Relaxed structures from a DFT study of Ca on Si's site in Si3N4 (P31c)

They can include metastable forms and reference structures, such as a clean host or a free molecule. Learned potentials proposed many of the starting structures, and made any amorphous part.

A periodic cell (CaN48Si35, net moment 2 μB), relaxed in HSE06:
84
Lattice="3.8763 -6.7139 5.6197 -7.7525 0 5.6197 -3.8763 -6.7139 -5.6197" pbc="T T T"
N -3.86 -6.708 -4.004
N -2.66 -8.834 -2.634
N -6.34 -6.719 -2.564
N -2.631 -4.567 -2.613
N -8.775 -6.39 -1.251
N -1.038 -6.362 -1.286
N -1.146 -2.613 -1.276
N -4.949 -9.365 -1.245
Si -3.479 -8.337 -1.171
N -3.88 -6.656 -1.217
Si -5.502 -6.122 -1.156
Si -2.565 -5.546 -1.193
N -5.617 -4.395 -1.171
Si -6.167 -9.561 -0.002
Si -7.953 -7.251 0.01
Si -0.274 -7.253 -0.008
Si -5.218 -3.268 0.049
Si -2.28 -2.893 0.012
Ca -3.25 -10.932 0.248
N -2.628 -8.717 0.192
N -6.302 -6.762 0.224
N -2.653 -4.567 0.226
N -5.534 -9.032 1.544
N -8.759 -7.011 1.528
N -1.017 -7.006 1.544
N -1.664 -2.297 1.539
Si 0.223 -11.678 1.641
N -1.263 -10.952 1.646
Si -2.542 -7.855 1.611
Si -10.298 -7.809 1.618
N -5.004 -4.078 1.564
Si -5.473 -7.28 1.656
N -3.859 -6.691 1.686
Si -3.538 -5.008 1.653
Si -1.606 -0.551 1.661
N -3.866 -11.178 2.539
N -7.741 -4.465 2.495
N 0.043 -4.478 2.504
Si 1.616 -3.776 2.715
Si -0.203 -6.175 2.806
Si -7.97 -6.15 2.813
Si -6.17 -3.828 2.806
Si -9.1 -3.437 2.798
Si -1.308 -3.423 2.815
Si -4.091 -12.881 2.854
Si -2.237 -10.52 2.9
Si -5.23 -10.14 2.853
N -6.498 -11.316 3.036
N -2.65 -8.83 3.048
N 1.4 -6.807 3.016
N -6.321 -6.674 3.024
N -2.586 -4.585 3.03
N -6.525 -2.139 3.021
N 2.137 -4.593 4.134
N -5.539 -4.391 4.329
N -5.005 -9.336 4.368
N -0.98 -6.354 4.377
Si 2.294 -6.282 4.39
Si -7.405 -1.733 4.45
Si -6.438 -12.292 4.477
Si -3.541 -8.399 4.46
N -3.862 -6.694 4.478
Si -5.503 -6.125 4.451
Si -2.548 -5.572 4.451
N -7.611 -8.822 5.085
N 0.017 -8.963 5.325
N -3.846 -2.215 5.272
Si -6.19 -9.615 5.62
Si -0.226 -7.303 5.633
Si -5.188 -3.253 5.576
N -6.58 -11.277 5.84
N -2.593 -8.785 5.848
N -6.347 -6.702 5.832
N 1.416 -6.714 5.834
N -2.602 -4.556 5.848
N -6.467 -2.115 5.826
N -5.542 -9.03 7.133
N -4.988 -4.065 7.091
Si -5.506 -7.305 7.217
N -1.017 -6.991 7.164
Si -2.555 -7.815 7.277
N -3.878 -6.696 7.269
Si -3.539 -5 7.259
N -3.833 -6.756 10.067

A periodic cell (CaN48Si35, charge +1, net moment 3 μB), relaxed in HSE06:
84
Lattice="3.8763 -6.7139 5.6197 -7.7525 0 5.6197 -3.8763 -6.7139 -5.6197" pbc="T T T"
N -3.862 -6.709 -3.996
N -2.649 -8.837 -2.623
N -6.316 -6.656 -2.592
N -2.629 -4.559 -2.607
N -8.773 -6.375 -1.252
N -1.031 -6.361 -1.285
N -1.142 -2.608 -1.274
N -4.95 -9.364 -1.246
Si -3.461 -8.363 -1.155
N -3.861 -6.676 -1.199
Si -2.553 -5.553 -1.182
N -5.598 -4.396 -1.188
Si -5.485 -6.128 -1.149
Si -6.179 -9.549 -0.007
Si -7.957 -7.244 0.01
Si -0.257 -7.24 -0.007
Si -2.276 -2.897 0.009
Si -5.208 -3.267 0.052
Ca -3.417 -10.99 0.186
N -2.634 -8.8 0.229
N -6.301 -6.76 0.218
N -2.652 -4.569 0.225
N -5.543 -9.025 1.539
N -8.764 -6.996 1.527
N -1.019 -7.009 1.539
N -1.667 -2.297 1.538
Si 0.315 -11.723 1.639
N -1.293 -11.024 1.629
Si -2.542 -7.856 1.605
Si -10.287 -7.819 1.628
N -5.004 -4.086 1.559
Si -1.61 -0.567 1.649
Si -5.472 -7.276 1.654
N -3.853 -6.698 1.678
Si -3.535 -5.01 1.654
N -3.882 -11.167 2.526
N -7.738 -4.463 2.495
N 0.041 -4.475 2.5
Si 1.618 -3.783 2.72
Si -5.254 -10.122 2.85
Si -0.202 -6.172 2.8
Si -7.962 -6.147 2.814
Si -6.166 -3.826 2.806
Si -9.084 -3.426 2.802
Si -1.31 -3.425 2.811
Si -4.097 -12.876 2.85
Si -2.31 -10.506 2.938
N -6.505 -11.307 3.036
N 1.401 -6.803 3.015
N -6.316 -6.672 3.022
N -2.587 -4.583 3.03
N -6.522 -2.136 3.024
N -2.627 -8.823 3.055
N 2.106 -4.584 4.163
N -5.536 -4.389 4.328
N -4.996 -9.33 4.364
N -0.975 -6.343 4.379
Si 2.289 -6.277 4.391
Si -5.499 -6.12 4.448
Si -6.443 -12.288 4.465
Si -3.536 -8.388 4.47
N -3.857 -6.689 4.476
Si -2.548 -5.566 4.451
Si -7.402 -1.728 4.453
N -7.615 -8.819 5.098
N 0.023 -8.966 5.318
N -3.856 -2.206 5.267
Si -6.18 -9.593 5.618
Si -0.229 -7.31 5.627
Si -5.192 -3.253 5.577
N -6.587 -11.261 5.835
N -2.586 -8.787 5.849
N -6.336 -6.703 5.831
N 1.413 -6.714 5.836
N -6.47 -2.112 5.833
N -2.589 -4.548 5.851
N -5.537 -9.028 7.135
N -4.989 -4.066 7.092
Si -5.499 -7.3 7.222
N -1.011 -6.99 7.163
Si -2.552 -7.815 7.279
N -3.871 -6.695 7.27
Si -3.539 -4.998 7.254
N -3.835 -6.748 10.074

A periodic cell (CaN48Si35, charge +3, net moment 1 μB), relaxed in HSE06:
84
Lattice="3.8763 -6.7139 5.6197 -7.7525 0 5.6197 -3.8763 -6.7139 -5.6197" pbc="T T T"
N -3.849 -6.676 -4.005
N -2.67 -8.835 -2.692
N -6.305 -6.716 -2.563
N -2.644 -4.552 -2.612
Si -3.548 -8.358 -1.329
N -0.998 -6.289 -1.284
N -4.917 -9.4 -1.224
N -3.846 -6.697 -1.175
N -8.757 -6.378 -1.249
Si -2.576 -5.52 -1.196
N -5.569 -4.402 -1.199
N -1.126 -2.61 -1.245
Si -5.494 -6.126 -1.148
N -1.174 -8.515 -0.481
Si -6.166 -9.562 0.008
Si -7.944 -7.26 0.004
Si -5.192 -3.279 0.041
Si -2.267 -2.887 0.029
N -2.327 -8.548 0.066
Si -0.272 -7.023 0.08
Ca -3.359 -11.054 0.235
N -6.288 -6.773 0.223
N -2.643 -4.568 0.229
N -5.446 -9.037 1.52
N -8.749 -7.001 1.522
N -1.648 -2.292 1.549
Si 0.214 -11.647 1.635
N -1.26 -10.886 1.565
Si -10.289 -7.784 1.577
Si -5.46 -7.287 1.644
N -1.008 -6.897 1.606
N -5.005 -4.092 1.558
Si -2.489 -7.731 1.731
N -3.84 -6.692 1.659
Si -3.532 -4.986 1.656
Si -1.591 -0.547 1.652
N -3.838 -11.191 2.534
N -7.732 -4.464 2.476
N 0.064 -4.474 2.523
Si 1.636 -3.783 2.697
Si -5.205 -10.169 2.816
Si -7.939 -6.147 2.779
Si -6.157 -3.826 2.807
Si -1.305 -3.435 2.798
Si -4.063 -12.902 2.859
Si -2.206 -10.542 2.872
Si -0.161 -6.144 2.881
Si -9.074 -3.457 2.883
N -6.498 -11.296 3.03
N -2.622 -8.836 3.012
N 1.419 -6.822 3.015
N -6.313 -6.714 3.017
N -2.58 -4.582 3.037
N -6.52 -2.141 3.017
N 2.103 -4.558 4.167
N -4.947 -9.338 4.344
N -5.554 -4.419 4.336
Si -6.425 -12.307 4.435
Si -3.471 -8.37 4.444
N -0.962 -6.339 4.414
Si 2.301 -6.269 4.392
Si -5.489 -6.149 4.426
Si -7.388 -1.722 4.446
N -3.843 -6.692 4.458
Si -2.535 -5.557 4.462
N 0.034 -8.97 5.323
N -3.835 -2.224 5.274
Si -5.184 -3.262 5.568
Si -5.669 -9.858 5.745
Si -0.212 -7.322 5.65
N -6.549 -11.252 5.815
N -2.576 -8.796 5.837
N -6.337 -6.854 5.789
N 1.423 -6.708 5.834
N -6.445 -2.102 5.81
N -2.57 -4.552 5.859
N -4.984 -4.089 7.079
N -5.47 -9.051 7.182
Si -5.477 -7.31 7.236
N -0.998 -6.996 7.173
Si -3.527 -5.006 7.248
Si -2.531 -7.821 7.276
N -3.862 -6.703 7.251
N -3.826 -6.738 10.062

A periodic cell (CaN48Si35, charge +2, net moment 2 μB), relaxed in HSE06:
84
Lattice="3.8763 -6.7139 5.6197 -7.7525 0 5.6197 -3.8763 -6.7139 -5.6197" pbc="T T T"
N -3.841 -6.69 -4.005
N -2.613 -8.833 -2.649
N -6.314 -6.712 -2.576
N -2.629 -4.555 -2.615
N -1.657 -11.233 -1.432
Si -3.513 -8.325 -1.305
N -8.767 -6.384 -1.262
N -1.015 -6.299 -1.309
N -4.897 -9.379 -1.226
N -3.865 -6.669 -1.19
Si -5.508 -6.123 -1.159
Si -2.578 -5.518 -1.197
N -5.596 -4.399 -1.173
N -1.122 -2.627 -1.245
N -1.122 -8.747 -0.193
Si -6.16 -9.571 -0.005
Si -7.954 -7.268 -0.009
Si -0.304 -7.045 0.034
Si -2.269 -2.877 0.028
N -2.39 -8.627 0.113
Si -5.196 -3.272 0.051
Ca -3.209 -11.021 0.213
N -6.297 -6.775 0.212
N -2.649 -4.561 0.227
N -5.459 -9.039 1.519
N -8.752 -7.005 1.512
N -1.652 -2.286 1.548
Si 0.231 -11.663 1.638
N -1.234 -10.901 1.626
Si -10.286 -7.808 1.592
Si -5.474 -7.292 1.633
N -1.021 -6.918 1.574
N -5 -4.087 1.567
Si -1.593 -0.54 1.634
Si -2.508 -7.76 1.722
N -3.847 -6.702 1.652
Si -3.53 -4.989 1.655
N -3.832 -11.186 2.531
N -7.729 -4.464 2.465
N 0.051 -4.462 2.46
Si -4.073 -12.896 2.845
Si -5.205 -10.178 2.804
Si -7.948 -6.146 2.766
Si -0.158 -6.126 2.846
Si -6.159 -3.823 2.811
Si 1.654 -3.833 2.781
Si -1.286 -3.435 2.79
Si -2.208 -10.541 2.897
Si -9.069 -3.455 2.877
N -6.482 -11.313 3.01
N -2.62 -8.834 3.03
N 1.407 -6.83 2.992
N -6.319 -6.712 3.008
N -2.582 -4.577 3.032
N -6.522 -2.141 3.018
N -4.951 -9.344 4.338
Si 2.298 -6.173 4.35
N -5.569 -4.423 4.342
Si -6.449 -12.315 4.423
N -0.97 -6.348 4.383
Si -5.501 -6.154 4.423
Si -7.396 -1.716 4.449
Si -3.479 -8.37 4.451
N -3.853 -6.692 4.451
Si -2.533 -5.559 4.454
N 0.028 -8.963 5.324
N -3.839 -2.233 5.272
Si -0.196 -7.3 5.631
Si -5.192 -3.273 5.588
Si -5.669 -9.873 5.739
N -6.534 -11.273 5.818
N -2.588 -8.799 5.844
N -6.364 -6.883 5.766
N 1.435 -6.698 5.816
N -2.589 -4.557 5.847
N -6.449 -2.105 5.811
N -4.996 -4.093 7.089
N -5.466 -9.061 7.169
Si -5.496 -7.319 7.23
N -1.003 -6.996 7.158
N -3.876 -6.707 7.236
Si -3.546 -5.004 7.245
Si -2.539 -7.815 7.276
N -3.841 -6.748 10.049

A periodic cell (CaN48Si35, charge +4), relaxed in DD-RSH-CAM:
84
Lattice="3.8763 -6.7139 5.6197 -7.7525 0 5.6197 -3.8763 -6.7139 -5.6197" pbc="T T T"
N -3.868 -6.641 -4.016
N -2.719 -8.754 -2.68
N -6.345 -6.687 -2.569
N -2.668 -4.483 -2.574
N -8.761 -6.398 -1.251
N -1.099 -6.326 -1.323
Si -3.427 -8.264 -1.166
N -3.906 -6.624 -1.214
Si -5.525 -6.095 -1.157
Si -2.63 -5.494 -1.187
N -5.632 -4.375 -1.198
N -1.239 -2.331 -1.218
N -4.857 -9.372 -1.131
Si -7.91 -7.226 0.004
Ca -2.995 -10.985 0.097
Si -6.136 -9.561 0.059
N -2.267 -8.406 0.105
Si -0.572 -7.139 0.067
Si -5.252 -3.282 0.057
Si -2.36 -2.873 0.147
N -6.286 -6.745 0.228
N -2.643 -4.551 0.256
N -8.756 -6.942 1.497
N -1.243 -10.881 1.592
N -5.522 -9.019 1.584
N -5.029 -4.104 1.562
N -1.662 -2.282 1.617
Si 0.223 -11.623 1.656
Si -2.532 -7.776 1.678
Si -10.282 -7.667 1.651
Si -5.484 -7.266 1.661
N -1.05 -6.884 1.664
N -3.873 -6.682 1.703
Si -3.551 -5 1.687
Si -1.604 -0.531 1.699
Si 1.26 -3.466 2.008
N -3.845 -11.189 2.442
N -7.775 -4.407 2.605
N 0.011 -4.423 2.559
Si -4.097 -12.876 2.838
Si -5.208 -10.197 2.804
Si -7.985 -6.112 2.812
Si -6.149 -3.859 2.831
Si -2.237 -10.514 2.866
Si -0.185 -6.113 2.898
Si -9.125 -3.393 2.894
Si -1.363 -3.391 2.924
N -6.481 -11.383 3.021
N -2.65 -8.829 3.026
N 1.416 -6.773 3.003
N -6.368 -6.674 3.004
N -2.623 -4.557 3.083
N -6.472 -2.172 3.089
N -8.693 -10.219 4.221
N -5.546 -4.459 4.349
N -7.946 -9.468 4.406
N -4.936 -9.403 4.352
Si -3.497 -8.386 4.448
Si 2.288 -7.161 4.387
N -0.986 -6.297 4.438
Si -5.576 -6.208 4.449
Si -6.428 -12.351 4.455
N -3.909 -6.717 4.497
Si -2.599 -5.565 4.487
Si -7.256 -1.802 4.54
N -3.81 -2.194 5.293
N -0.022 -8.953 5.376
Si -5.016 -3.354 5.54
Si -0.288 -7.296 5.685
Si -5.645 -9.903 5.754
N -6.528 -6.933 5.754
N 1.417 -6.78 5.815
N -6.503 -11.311 5.851
N -2.626 -8.804 5.873
N -2.707 -4.537 5.862
N -6.473 -2.333 6.021
N -5.039 -4.142 7.087
N -5.508 -9.048 7.176
Si -5.576 -7.307 7.161
N -1.062 -6.999 7.198
Si -2.582 -7.841 7.308
N -3.935 -6.742 7.27
Si -3.576 -5.055 7.28
N -3.787 -6.852 10.116

A periodic cell (CaN48Si35, charge +2), relaxed in DD-RSH-CAM:
84
Lattice="3.8763 -6.7139 5.6197 -7.7525 0 5.6197 -3.8763 -6.7139 -5.6197" pbc="T T T"
N -3.845 -6.69 -4.006
N -2.697 -8.862 -2.691
N -6.304 -6.707 -2.573
N -2.622 -4.572 -2.619
N -1.674 -11.257 -1.442
Si -3.561 -8.361 -1.338
N -8.758 -6.386 -1.251
N -0.999 -6.272 -1.273
N -4.927 -9.404 -1.23
N -3.856 -6.693 -1.184
Si -5.502 -6.128 -1.152
Si -2.582 -5.52 -1.196
N -5.584 -4.401 -1.171
N -1.124 -2.632 -1.243
N -1.205 -8.472 -0.49
Si -6.168 -9.583 0.007
Si -7.954 -7.271 0.008
Si -2.275 -2.883 0.028
N -2.338 -8.524 0.06
Si -0.279 -7.014 0.089
Si -5.191 -3.272 0.056
Ca -3.171 -11.017 0.221
N -6.293 -6.784 0.216
N -2.672 -4.563 0.222
N -5.456 -9.045 1.522
N -8.753 -7.016 1.533
N -1.66 -2.292 1.546
Si 0.232 -11.666 1.635
N -1.22 -10.882 1.631
Si -10.296 -7.813 1.587
Si -5.468 -7.297 1.638
N -1.014 -6.901 1.61
N -5.006 -4.088 1.57
Si -1.594 -0.546 1.635
Si -2.492 -7.73 1.731
N -3.849 -6.696 1.656
Si -3.538 -4.989 1.661
N -3.823 -11.193 2.536
N -7.727 -4.473 2.488
N 0.04 -4.48 2.469
Si -5.196 -10.187 2.804
Si -7.945 -6.152 2.784
Si -6.159 -3.826 2.817
Si 1.635 -3.849 2.781
Si -1.292 -3.451 2.781
Si -4.067 -12.901 2.854
Si -2.201 -10.542 2.898
Si -0.149 -6.134 2.873
Si -9.067 -3.465 2.883
N -6.469 -11.328 3.005
N -2.631 -8.836 3.011
N 1.41 -6.85 2.999
N -6.312 -6.709 3.01
N -2.583 -4.59 3.033
N -6.537 -2.148 3.009
N -4.936 -9.363 4.342
Si 2.3 -6.185 4.346
N -5.561 -4.424 4.343
Si -6.444 -12.32 4.423
Si -3.475 -8.374 4.444
N -0.964 -6.341 4.404
Si -5.494 -6.154 4.426
Si -7.397 -1.72 4.444
N -3.85 -6.699 4.451
Si -2.534 -5.563 4.459
N 0.028 -8.96 5.341
N -3.84 -2.235 5.302
Si -0.198 -7.3 5.647
Si -5.193 -3.275 5.594
Si -5.655 -9.885 5.741
N -6.532 -11.274 5.815
N -2.578 -8.794 5.833
N -6.343 -6.872 5.782
N 1.435 -6.706 5.819
N -2.611 -4.562 5.848
N -6.44 -2.096 5.798
N -5.005 -4.097 7.095
N -5.456 -9.073 7.169
Si -5.488 -7.329 7.239
N -0.999 -7.005 7.173
N -3.872 -6.713 7.242
Si -2.536 -7.82 7.273
Si -3.554 -5.009 7.252
N -3.836 -6.753 10.049

A periodic cell (CaN48Si35, charge -2), relaxed in DD-RSH-CAM:
84
Lattice="3.8763 -6.7139 5.6197 -7.7525 0 5.6197 -3.8763 -6.7139 -5.6197" pbc="T T T"
N -3.853 -6.719 -4.007
N -2.7 -8.854 -2.626
N -6.341 -6.71 -2.572
N -2.601 -4.583 -2.619
N -4.983 -9.366 -1.265
N -8.778 -6.394 -1.255
N -1.028 -6.365 -1.276
N -1.142 -2.632 -1.283
Si -3.518 -8.341 -1.169
N -3.885 -6.643 -1.227
Si -5.504 -6.115 -1.161
Si -2.547 -5.554 -1.194
N -5.637 -4.387 -1.145
Si -6.169 -9.572 0
Si -7.961 -7.255 0.013
Si -0.205 -7.318 -0.03
Si -2.283 -2.887 0.002
Si -5.22 -3.254 0.058
Ca -3.049 -10.925 0.243
N -2.78 -8.701 0.236
N -6.305 -6.767 0.218
N -2.678 -4.557 0.215
N -8.756 -7.027 1.541
N -1.031 -6.998 1.515
N -1.672 -2.296 1.529
Si 0.251 -11.686 1.629
N -5.567 -9.027 1.551
Si -10.303 -7.834 1.634
Si -2.546 -7.837 1.608
N -5.004 -4.06 1.571
Si -1.606 -0.544 1.641
N -1.233 -10.983 1.728
Si -5.479 -7.279 1.659
N -3.873 -6.673 1.697
Si -3.543 -5.002 1.654
N -3.855 -11.174 2.528
N -7.73 -4.472 2.507
N 0.027 -4.486 2.469
Si -4.094 -12.87 2.849
Si -5.222 -10.143 2.849
Si -7.968 -6.157 2.83
Si -0.195 -6.182 2.769
Si -6.17 -3.826 2.817
Si 1.623 -3.833 2.803
Si -9.092 -3.435 2.771
Si -1.294 -3.439 2.795
Si -2.239 -10.513 2.921
N -6.465 -11.341 3.018
N 1.375 -6.867 2.998
N -6.308 -6.647 3.026
N -2.591 -4.584 3.024
N -6.535 -2.139 3.015
N -2.645 -8.824 3.052
N 2.213 -4.582 4.147
Si 2.272 -6.209 4.325
N -5.531 -4.377 4.333
N -4.981 -9.36 4.359
N -0.979 -6.354 4.363
Si -2.542 -5.574 4.444
Si -7.417 -1.721 4.444
Si -6.464 -12.29 4.479
Si -3.552 -8.405 4.457
N -3.856 -6.694 4.473
Si -5.498 -6.115 4.471
N -7.639 -8.84 5.148
N 0.013 -8.954 5.336
N -3.852 -2.218 5.293
Si -6.268 -9.582 5.582
Si -0.214 -7.284 5.623
Si -5.195 -3.255 5.603
N -6.546 -11.292 5.846
N -2.588 -8.772 5.846
N 1.424 -6.718 5.815
N -2.633 -4.557 5.837
N -6.465 -2.103 5.814
N -6.318 -6.624 5.867
N -5.512 -9.042 7.104
N -4.994 -4.051 7.113
Si -5.515 -7.318 7.215
N -1.013 -6.995 7.162
Si -2.56 -7.805 7.275
N -3.878 -6.694 7.271
Si -3.556 -4.994 7.268
N -3.853 -6.762 10.051

A periodic cell (CaN48Si35, charge -1, net moment 1 μB), relaxed in DD-RSH-CAM:
84
Lattice="3.8763 -6.7139 5.6197 -7.7525 0 5.6197 -3.8763 -6.7139 -5.6197" pbc="T T T"
N -3.86 -6.713 -4.008
N -2.692 -8.854 -2.637
N -6.343 -6.704 -2.576
N -2.61 -4.586 -2.617
N -1.654 -11.274 -1.463
N -8.784 -6.391 -1.255
N -1.046 -6.364 -1.279
N -1.146 -2.631 -1.273
N -4.962 -9.37 -1.249
Si -3.497 -8.336 -1.181
N -3.894 -6.649 -1.224
Si -5.514 -6.118 -1.16
Si -2.573 -5.549 -1.192
N -5.634 -4.389 -1.149
Si -6.17 -9.574 -0.002
Si -7.969 -7.259 0.009
Si -0.287 -7.253 0.002
Si -2.288 -2.886 0.012
Si -5.222 -3.257 0.059
Ca -3.07 -10.906 0.24
N -2.642 -8.663 0.185
N -6.315 -6.77 0.216
N -2.681 -4.559 0.218
N -5.543 -9.03 1.543
N -8.766 -7.021 1.535
N -1.036 -6.991 1.542
N -1.674 -2.293 1.536
Si 0.239 -11.687 1.639
Si -10.309 -7.832 1.624
Si -2.556 -7.835 1.61
Si -5.485 -7.281 1.65
N -5.011 -4.066 1.573
Si -1.612 -0.544 1.64
N -1.225 -10.941 1.711
N -3.878 -6.679 1.687
Si -3.548 -5.001 1.657
N -3.855 -11.176 2.533
N -7.737 -4.476 2.511
N 0.024 -4.484 2.472
Si -4.098 -12.874 2.848
Si -5.221 -10.148 2.84
Si -7.978 -6.158 2.819
Si -0.196 -6.169 2.797
Si -6.175 -3.827 2.818
Si 1.619 -3.836 2.798
Si -9.092 -3.446 2.802
Si -1.296 -3.435 2.802
Si -2.238 -10.514 2.92
N -6.474 -11.333 3.014
N -2.661 -8.826 3.041
N 1.379 -6.849 2.994
N -6.324 -6.667 3.017
N -2.593 -4.584 3.027
N -6.545 -2.143 3.014
Si 2.274 -6.194 4.332
N -5.549 -4.393 4.338
N -4.988 -9.354 4.361
N -0.987 -6.356 4.37
Si -5.508 -6.13 4.45
Si -2.548 -5.571 4.448
Si -7.421 -1.721 4.446
Si -6.468 -12.296 4.464
Si -3.543 -8.397 4.455
N -3.866 -6.694 4.469
N -7.562 -8.796 5.116
N 0.01 -8.953 5.342
N -3.855 -2.223 5.295
Si -6.165 -9.631 5.62
Si -0.217 -7.283 5.63
Si -5.201 -3.261 5.599
N -6.568 -11.284 5.838
N -2.595 -8.776 5.844
N -6.346 -6.726 5.82
N 1.42 -6.709 5.816
N -2.636 -4.558 5.84
N -6.466 -2.104 5.811
N -5.512 -9.054 7.126
N -5.01 -4.071 7.104
Si -5.52 -7.326 7.222
N -1.022 -6.995 7.164
Si -2.565 -7.809 7.274
N -3.89 -6.7 7.261
Si -3.563 -4.998 7.263
N -3.855 -6.759 10.05

A periodic cell (CaN48Si35, net moment 2 μB), relaxed in DD-RSH-CAM:
84
Lattice="3.8763 -6.7139 5.6197 -7.7525 0 5.6197 -3.8763 -6.7139 -5.6197" pbc="T T T"
N -3.859 -6.71 -4.008
N -2.671 -8.838 -2.641
N -6.338 -6.709 -2.568
N -2.619 -4.576 -2.617
N -1.037 -6.362 -1.283
N -1.147 -2.612 -1.272
N -4.955 -9.367 -1.244
Si -3.487 -8.335 -1.174
N -3.881 -6.654 -1.222
N -8.774 -6.39 -1.25
Si -5.501 -6.119 -1.157
Si -2.565 -5.548 -1.194
N -5.617 -4.393 -1.164
Si -6.168 -9.562 0.002
Si -7.953 -7.251 0.013
Si -0.268 -7.243 -0.003
Si -2.282 -2.893 0.016
Si -5.217 -3.265 0.053
N -2.642 -8.702 0.189
N -6.3 -6.77 0.219
N -2.664 -4.564 0.22
Ca -3.228 -10.92 0.259
N -5.536 -9.032 1.546
N -8.758 -7.008 1.53
N -1.018 -7.004 1.545
N -1.664 -2.299 1.542
Si 0.226 -11.681 1.643
Si -10.298 -7.808 1.616
Si -2.547 -7.849 1.606
N -5.006 -4.076 1.566
N -1.258 -10.958 1.669
Si -5.474 -7.279 1.654
N -3.863 -6.688 1.683
Si -3.541 -5.008 1.651
Si -1.605 -0.552 1.66
N -3.865 -11.178 2.544
N -7.739 -4.465 2.511
N 0.037 -4.481 2.514
Si 1.603 -3.78 2.704
Si -0.203 -6.177 2.807
Si -7.97 -6.148 2.817
Si -6.17 -3.828 2.81
Si -9.097 -3.438 2.803
Si -1.311 -3.427 2.817
Si -4.09 -12.88 2.855
Si -2.238 -10.521 2.91
Si -5.228 -10.141 2.854
N -6.493 -11.322 3.031
N -2.659 -8.832 3.04
N 1.398 -6.807 3.005
N -6.318 -6.664 3.019
N -2.583 -4.594 3.025
N -6.535 -2.141 3.016
N 2.125 -4.604 4.122
N -5.538 -4.388 4.33
N -4.999 -9.339 4.368
N -0.98 -6.356 4.378
Si 2.29 -6.298 4.379
Si -5.5 -6.123 4.448
Si -2.547 -5.573 4.449
Si -7.404 -1.732 4.448
Si -6.439 -12.295 4.474
Si -3.539 -8.398 4.455
N -3.86 -6.693 4.473
N -7.589 -8.809 5.099
N 0.017 -8.96 5.342
N -3.846 -2.214 5.289
Si -6.176 -9.619 5.625
Si -0.226 -7.301 5.636
Si -5.185 -3.252 5.577
N -6.59 -11.275 5.833
N -2.586 -8.777 5.842
N -6.338 -6.707 5.826
N 1.419 -6.721 5.828
N -2.614 -4.554 5.843
N -6.459 -2.108 5.82
N -5.535 -9.035 7.136
N -4.993 -4.064 7.091
Si -5.505 -7.309 7.215
N -1.017 -6.991 7.166
Si -2.556 -7.814 7.274
N -3.878 -6.697 7.265
Si -3.542 -5.001 7.257
N -3.836 -6.756 10.061

A periodic cell (CaN48Si35, charge +1, net moment 3 μB), relaxed in DD-RSH-CAM:
84
Lattice="3.8763 -6.7139 5.6197 -7.7525 0 5.6197 -3.8763 -6.7139 -5.6197" pbc="T T T"
N -3.861 -6.715 -4.001
N -2.664 -8.838 -2.631
N -6.309 -6.645 -2.599
N -2.617 -4.57 -2.614
N -1.03 -6.36 -1.283
N -1.147 -2.608 -1.273
N -4.955 -9.366 -1.245
Si -3.474 -8.351 -1.162
N -3.866 -6.664 -1.209
N -8.771 -6.38 -1.249
Si -2.553 -5.551 -1.181
N -5.609 -4.394 -1.177
Si -5.488 -6.124 -1.148
Si -6.179 -9.55 -0.002
Si -7.958 -7.248 0.017
Si -0.25 -7.23 -0.005
Si -2.28 -2.893 0.013
Si -5.212 -3.264 0.056
Ca -3.397 -10.975 0.2
N -2.652 -8.762 0.22
N -6.301 -6.771 0.212
N -2.664 -4.563 0.221
N -5.543 -9.028 1.545
N -8.765 -6.998 1.533
N -1.019 -7.009 1.535
N -1.666 -2.302 1.543
Si 0.318 -11.733 1.64
N -1.287 -11.031 1.648
Si -10.289 -7.823 1.622
Si -2.548 -7.848 1.604
N -5.007 -4.08 1.562
Si -1.611 -0.57 1.643
Si -5.476 -7.277 1.651
N -3.86 -6.694 1.676
Si -3.541 -5.009 1.653
N -3.882 -11.172 2.539
N -7.735 -4.464 2.513
N 0.04 -4.481 2.515
Si 1.609 -3.78 2.711
Si -0.206 -6.178 2.802
Si -7.959 -6.147 2.817
Si -6.166 -3.825 2.812
Si -9.081 -3.429 2.804
Si -1.31 -3.43 2.816
Si -4.095 -12.879 2.853
Si -2.313 -10.512 2.949
Si -5.252 -10.127 2.854
N -6.502 -11.313 3.032
N -2.634 -8.831 3.045
N 1.4 -6.8 3.005
N -6.311 -6.664 3.019
N -2.583 -4.593 3.024
N -6.534 -2.138 3.017
N 2.102 -4.59 4.146
N -5.534 -4.386 4.331
N -4.988 -9.34 4.368
N -0.972 -6.348 4.383
Si 2.289 -6.284 4.38
Si -5.493 -6.118 4.445
Si -2.546 -5.57 4.446
Si -7.406 -1.728 4.447
Si -6.441 -12.291 4.463
Si -3.532 -8.391 4.463
N -3.854 -6.694 4.468
N -7.584 -8.802 5.11
N 0.019 -8.967 5.333
N -3.856 -2.21 5.286
Si -6.164 -9.599 5.625
Si -0.225 -7.313 5.634
Si -5.195 -3.251 5.581
N -6.598 -11.261 5.83
N -2.58 -8.776 5.844
N -6.327 -6.705 5.826
N 1.418 -6.72 5.825
N -2.602 -4.548 5.841
N -6.468 -2.105 5.822
N -5.528 -9.029 7.138
N -4.99 -4.065 7.093
Si -5.497 -7.301 7.219
N -1.009 -6.989 7.166
Si -2.552 -7.812 7.277
N -3.87 -6.692 7.266
Si -3.54 -4.997 7.251
N -3.836 -6.748 10.066
